Relaxed structures: HfReS2Te2

Biaxial strain was applied to HfReS2Te2 in the (001) plane. Positive strain is tensile. Indices refer to the conventional cell of the ordered crystal (Imm2). The atoms and the rest of the lattice relaxed, so that the only stress is the imposed one.

HfReS2Te2 (Imm2), -2% biaxial strain in the (001) plane, relaxed in PBE (VASP):
{"group": "Imm2", "cell": {"a": 6.755, "b": 7.994, "c": 10.912}, "sites": [["Hf", "4d", 0, 0.2148, 0.093], ["Re", "4c", 0.1893, 0, 0.9008], ["S", "4c", 0.242, 0.5, 0.6191], ["S", "4d", 0, 0.2502, 0.871], ["Te", "4c", 0.2283, 0, 0.6451], ["Te", "4d", 0, 0.2714, 0.3711]]}

HfReS2Te2 (Imm2), -1% biaxial strain in the (001) plane, relaxed in PBE (VASP):
{"group": "Imm2", "cell": {"a": 6.823, "b": 8.075, "c": 10.807}, "sites": [["Hf", "4d", 0, 0.2139, 0.0938], ["Re", "4c", 0.1881, 0, 0.9006], ["S", "4c", 0.2453, 0.5, 0.621], ["S", "4d", 0, 0.2471, 0.8696], ["Te", "4c", 0.2299, 0, 0.6422], ["Te", "4d", 0, 0.2757, 0.3728]]}

HfReS2Te2 (Imm2), +1% biaxial strain in the (001) plane, relaxed in PBE (VASP):
{"group": "Imm2", "cell": {"a": 6.961, "b": 8.238, "c": 10.579}, "sites": [["Hf", "4d", 0, 0.2121, 0.0956], ["Re", "4c", 0.186, 0, 0.9001], ["S", "4c", 0.2482, 0, 0.1251], ["S", "4d", 0, 0.2406, 0.8662], ["Te", "4c", 0.2347, 0, 0.6362], ["Te", "4d", 0, 0.2837, 0.3768]]}

HfReS2Te2 (Imm2), +2% biaxial strain in the (001) plane, relaxed in PBE (VASP):
{"group": "Imm2", "cell": {"a": 7.03, "b": 8.32, "c": 10.451}, "sites": [["Hf", "4d", 0, 0.211, 0.0965], ["Re", "4c", 0.1852, 0, 0.8998], ["S", "4c", 0.2451, 0, 0.1275], ["S", "4d", 0, 0.2373, 0.8641], ["Te", "4c", 0.238, 0, 0.6329], ["Te", "4d", 0, 0.2875, 0.3791]]}

HfReS2Te2 (Imm2), +2% biaxial strain in the (001) plane, other dimensions held, relaxed in PBE (VASP):
{"group": "Imm2", "cell": {"a": 7.03, "b": 8.32, "c": 10.698}, "sites": [["Hf", "4d", 0, 0.2115, 0.0952], ["Re", "4c", 0.1849, 0, 0.9002], ["S", "4c", 0.2451, 0, 0.123], ["S", "4d", 0, 0.2383, 0.868], ["Te", "4c", 0.235, 0, 0.6383], ["Te", "4d", 0, 0.287, 0.3754]]}
